Relaxed structures: TiRh5

In TiRh5, one Ti atom in 6 was replaced by Mn or Zr. All runs used one cell of 36 atoms, in which the atoms and the lattice relaxed.

TiRh5 (Cmmm), relaxed in r2SCAN+rVV10:
{"group": "Cmmm", "cell": {"a": 3.79, "b": 11.462, "c": 3.802}, "sites": [["Rh", "2c", 0, 0.5, 0.5], ["Rh", "4i", 0, 0.3358, 0], ["Rh", "4j", 0, 0.1672, 0.5], ["Ti", "2a", 0, 0, 0]]}

TiRh5 (Cmmm), relaxed in HSE06:
{"group": "Cmmm", "cell": {"a": 3.782, "b": 11.415, "c": 3.808}, "sites": [["Rh", "2c", 0, 0.5, 0.5], ["Rh", "4i", 0, 0.3373, 0], ["Rh", "4j", 0, 0.167, 0.5], ["Ti", "2a", 0, 0, 0]]}

TiRh5 (Cmmm), relaxed in HISS:
{"group": "Cmmm", "cell": {"a": 3.769, "b": 11.381, "c": 3.799}, "sites": [["Rh", "2c", 0, 0.5, 0.5], ["Rh", "4i", 0, 0.3377, 0], ["Rh", "4j", 0, 0.1669, 0.5], ["Ti", "2a", 0, 0, 0]]}

Mn substituting for Ti in TiRh5 (Cmmm), 1 in 6, spin-polarized, relaxed in r2SCAN:
{"group": "Cmmm", "cell": {"a": 11.403, "b": 11.495, "c": 7.62}, "sites": [["Mn", "2a", 0, 0, 0], ["Rh", "4i", 0, 0.3356, 0], ["Rh", "4j", 0, 0.3341, 0.5], ["Rh", "4l", 0, 0.5, 0.2506], ["Rh", "8n", 0, 0.1672, 0.2494], ["Rh", "8o", 0.1677, 0, 0.2501], ["Rh", "8p", 0.1684, 0.1652, 0], ["Rh", "8q", 0.166, 0.1635, 0.5], ["Rh", "16r", 0.1665, 0.3329, 0.2506], ["Ti", "2d", 0, 0, 0.5], ["Ti", "4g", 0.1656, 0.5, 0], ["Ti", "4h", 0.168, 0.5, 0.5]]}

Mn substituting for Ti in TiRh5 (Cmmm), 1 in 6, spin-polarized, relaxed in PBEsol:
{"group": "Cmmm", "cell": {"a": 11.342, "b": 11.41, "c": 7.569}, "sites": [["Mn", "2a", 0, 0, 0], ["Rh", "4i", 0, 0.3358, 0], ["Rh", "4j", 0, 0.3335, 0.5], ["Rh", "4l", 0, 0.5, 0.2508], ["Rh", "8n", 0, 0.1662, 0.2476], ["Rh", "8o", 0.1659, 0, 0.2476], ["Rh", "8p", 0.1673, 0.1647, 0], ["Rh", "8q", 0.1661, 0.1637, 0.5], ["Rh", "16r", 0.1666, 0.3329, 0.2506], ["Ti", "2d", 0, 0, 0.5], ["Ti", "4g", 0.1656, 0.5, 0], ["Ti", "4h", 0.1669, 0.5, 0.5]]}

Mn substituting for Ti in TiRh5 (Cmmm), 1 in 6, spin-polarized, relaxed in r2SCAN+rVV10:
{"group": "Cmmm", "cell": {"a": 11.367, "b": 11.458, "c": 7.595}, "sites": [["Mn", "2a", 0, 0, 0], ["Rh", "4i", 0, 0.3355, 0], ["Rh", "4j", 0, 0.3339, 0.5], ["Rh", "4l", 0, 0.5, 0.2506], ["Rh", "8n", 0, 0.1671, 0.2492], ["Rh", "8o", 0.1676, 0, 0.25], ["Rh", "8p", 0.1682, 0.1652, 0], ["Rh", "8q", 0.1661, 0.1637, 0.5], ["Rh", "16r", 0.1665, 0.3329, 0.2506], ["Ti", "2d", 0, 0, 0.5], ["Ti", "4g", 0.1656, 0.5, 0], ["Ti", "4h", 0.1679, 0.5, 0.5]]}

Mn substituting for Ti in TiRh5 (Cmmm), 1 in 6, spin-polarized, relaxed in HSE06:
{"group": "Cmmm", "cell": {"a": 11.36, "b": 11.432, "c": 7.602}, "sites": [["Mn", "2a", 0, 0, 0], ["Rh", "4i", 0, 0.3368, 0], ["Rh", "4j", 0, 0.3354, 0.5], ["Rh", "4l", 0, 0.5, 0.2507], ["Rh", "8n", 0, 0.1678, 0.2509], ["Rh", "8o", 0.1683, 0, 0.2508], ["Rh", "8p", 0.1703, 0.1658, 0], ["Rh", "8q", 0.1658, 0.1624, 0.5], ["Rh", "16r", 0.1663, 0.3333, 0.2507], ["Ti", "2d", 0, 0, 0.5], ["Ti", "4g", 0.1652, 0.5, 0], ["Ti", "4h", 0.1684, 0.5, 0.5]]}

Mn substituting for Ti in TiRh5 (Cmmm), 1 in 6, spin-polarized, relaxed in HISS:
{"group": "Cmmm", "cell": {"a": 11.337, "b": 11.406, "c": 7.583}, "sites": [["Mn", "2a", 0, 0, 0], ["Rh", "4i", 0, 0.3374, 0], ["Rh", "4j", 0, 0.3362, 0.5], ["Rh", "4l", 0, 0.5, 0.2506], ["Rh", "8n", 0, 0.1682, 0.2517], ["Rh", "8o", 0.1684, 0, 0.2509], ["Rh", "8p", 0.1713, 0.1661, 0], ["Rh", "8q", 0.1656, 0.1622, 0.5], ["Rh", "16r", 0.1662, 0.3334, 0.2506], ["Ti", "2d", 0, 0, 0.5], ["Ti", "4g", 0.1653, 0.5, 0], ["Ti", "4h", 0.1686, 0.5, 0.5]]}

Zr substituting for Ti in TiRh5 (Cmmm), 1 in 6, relaxed in r2SCAN:
{"group": "Cmmm", "cell": {"a": 11.443, "b": 11.545, "c": 7.652}, "sites": [["Rh", "4i", 0, 0.3355, 0], ["Rh", "4j", 0, 0.3374, 0.5], ["Rh", "4l", 0, 0.5, 0.2489], ["Rh", "8n", 0, 0.1697, 0.2551], ["Rh", "8o", 0.1697, 0, 0.2546], ["Rh", "8p", 0.1693, 0.1659, 0], ["Rh", "8q", 0.1673, 0.1646, 0.5], ["Rh", "16r", 0.1663, 0.3327, 0.2498], ["Ti", "2d", 0, 0, 0.5], ["Ti", "4g", 0.1671, 0.5, 0], ["Ti", "4h", 0.1655, 0.5, 0.5], ["Zr", "2a", 0, 0, 0]]}

Zr substituting for Ti in TiRh5 (Cmmm), 1 in 6, relaxed in PBEsol:
{"group": "Cmmm", "cell": {"a": 11.388, "b": 11.484, "c": 7.6}, "sites": [["Rh", "4i", 0, 0.3349, 0], ["Rh", "4j", 0, 0.3366, 0.5], ["Rh", "4l", 0, 0.5, 0.2491], ["Rh", "8n", 0, 0.1697, 0.2546], ["Rh", "8o", 0.1696, 0, 0.2545], ["Rh", "8p", 0.169, 0.1665, 0], ["Rh", "8q", 0.1672, 0.1653, 0.5], ["Rh", "16r", 0.1663, 0.3328, 0.2498], ["Ti", "2d", 0, 0, 0.5], ["Ti", "4g", 0.167, 0.5, 0], ["Ti", "4h", 0.1656, 0.5, 0.5], ["Zr", "2a", 0, 0, 0]]}

Zr substituting for Ti in TiRh5 (Cmmm), 1 in 6, relaxed in r2SCAN+rVV10:
{"group": "Cmmm", "cell": {"a": 11.408, "b": 11.509, "c": 7.627}, "sites": [["Rh", "4i", 0, 0.3353, 0], ["Rh", "4j", 0, 0.3372, 0.5], ["Rh", "4l", 0, 0.5, 0.2489], ["Rh", "8n", 0, 0.1697, 0.255], ["Rh", "8o", 0.1697, 0, 0.2546], ["Rh", "8p", 0.1692, 0.166, 0], ["Rh", "8q", 0.1673, 0.1648, 0.5], ["Rh", "16r", 0.1663, 0.3328, 0.2498], ["Ti", "2d", 0, 0, 0.5], ["Ti", "4g", 0.1671, 0.5, 0], ["Ti", "4h", 0.1655, 0.5, 0.5], ["Zr", "2a", 0, 0, 0]]}

Zr substituting for Ti in TiRh5 (Cmmm), 1 in 6, relaxed in HSE06:
{"group": "Cmmm", "cell": {"a": 11.39, "b": 11.46, "c": 7.636}, "sites": [["Rh", "4i", 0, 0.3368, 0], ["Rh", "4j", 0, 0.3387, 0.5], ["Rh", "4l", 0, 0.5, 0.2489], ["Rh", "8n", 0, 0.1693, 0.2558], ["Rh", "8o", 0.1697, 0, 0.2542], ["Rh", "8p", 0.1701, 0.1644, 0], ["Rh", "8q", 0.1669, 0.1633, 0.5], ["Rh", "16r", 0.1661, 0.3329, 0.2496], ["Ti", "2d", 0, 0, 0.5], ["Ti", "4g", 0.167, 0.5, 0], ["Ti", "4h", 0.1656, 0.5, 0.5], ["Zr", "2a", 0, 0, 0]]}

Zr substituting for Ti in TiRh5 (Cmmm), 1 in 6, relaxed in HISS:
{"group": "Cmmm", "cell": {"a": 11.357, "b": 11.422, "c": 7.623}, "sites": [["Rh", "4i", 0, 0.3372, 0], ["Rh", "4j", 0, 0.3392, 0.5], ["Rh", "4l", 0, 0.5, 0.2487], ["Rh", "8n", 0, 0.169, 0.2563], ["Rh", "8o", 0.1696, 0, 0.2542], ["Rh", "8p", 0.1705, 0.164, 0], ["Rh", "8q", 0.1667, 0.1629, 0.5], ["Rh", "16r", 0.1661, 0.333, 0.2494], ["Ti", "2d", 0, 0, 0.5], ["Ti", "4g", 0.1671, 0.5, 0], ["Ti", "4h", 0.1654, 0.5, 0.5], ["Zr", "2a", 0, 0, 0]]}
